Relaxed structures: PtSeTe

One point defect at a time was put into PtSeTe: Pt-on-Se antisite; Te vacancy. The perfect cell has 27 atoms. Its lattice was held, and the atoms relaxed.

PtSeTe (P3m1), relaxed in r2SCAN+rVV10 (VASP):
{"group": "P3m1", "cell": {"a": 3.91, "c": 5.144}, "sites": [["Pt", "1c", "2/3", "1/3", 0.992], ["Se", "1b", "1/3", "2/3", 0.7463], ["Te", "1a", 0, 0, 0.2617]]}

A neutral Pt-on-Se antisite in PtSeTe (P3m1), 27-atom cell, relaxed in r2SCAN+rVV10 (VASP):
{"group": "R3m", "cell": {"a": 11.731, "c": 15.432}, "sites": [["Pt", "3a", 0, 0, 0.8942], ["Pt", "9b", 0.11, 0.555, 0.4527], ["Pt", "9b", 0.11, 0.22, 0.1075], ["Pt", "9b", 0.1108, 0.5554, 0.1155], ["Se", "3a", 0, 0, 0.1874], ["Se", "3a", 0, 0, 0.5304], ["Se", "18c", 0.0001, 0.3293, 0.1939], ["Te", "9b", 0.2049, 0.1025, 0.0078], ["Te", "9b", 0.2151, 0.1075, 0.7003], ["Te", "9b", 0.2203, 0.1101, 0.3576]]}

A neutral Pt-on-Se antisite in PtSeTe (P3m1), 27-atom cell, relaxed in rev-vdW-DF2 (VASP):
{"group": "R3m", "cell": {"a": 11.828, "c": 15.097}, "sites": [["Pt", "3a", 0, 0, 0.2254], ["Pt", "9b", 0.1101, 0.555, 0.7845], ["Pt", "9b", 0.1102, 0.2204, 0.4431], ["Pt", "9b", 0.1104, 0.5552, 0.4487], ["Se", "3a", 0, 0, 0.5249], ["Se", "3a", 0, 0, 0.8655], ["Se", "18c", 0.0036, 0.3357, 0.1959], ["Te", "9b", 0.2056, 0.1028, 0.3412], ["Te", "9b", 0.2156, 0.1078, 0.0297], ["Te", "9b", 0.2213, 0.1107, 0.6889]]}

A neutral Te vacancy in PtSeTe (P3m1), 27-atom cell, relaxed in r2SCAN+rVV10 (VASP):
{"group": "R3m", "cell": {"a": 11.731, "c": 15.432}, "sites": [["Pt", "9b", 0.2209, 0.1104, 0.9991], ["Pt", "9b", 0.2212, 0.1106, 0.3413], ["Pt", "9b", 0.2214, 0.4428, 0.3366], ["Se", "9b", 0.1053, 0.2107, 0.0833], ["Se", "9b", 0.1083, 0.2167, 0.4165], ["Se", "9b", 0.1092, 0.5546, 0.4163], ["Te", "3a", 0, 0, 0.5804], ["Te", "3a", 0, 0, 0.9079], ["Te", "18c", 0.007, 0.3392, 0.9147]]}

A neutral Te vacancy in PtSeTe (P3m1), 27-atom cell, relaxed in rev-vdW-DF2 (VASP):
{"group": "R3m", "cell": {"a": 11.828, "c": 15.097}, "sites": [["Pt", "9b", 0.2208, 0.1104, 0.3409], ["Pt", "9b", 0.2211, 0.1105, 0.9996], ["Pt", "9b", 0.2214, 0.4427, 0.3368], ["Se", "9b", 0.1062, 0.2124, 0.0851], ["Se", "9b", 0.1082, 0.2164, 0.4181], ["Se", "9b", 0.1096, 0.5548, 0.4185], ["Te", "3a", 0, 0, 0.5784], ["Te", "3a", 0, 0, 0.9059], ["Te", "18c", 0.0067, 0.3388, 0.9124]]}
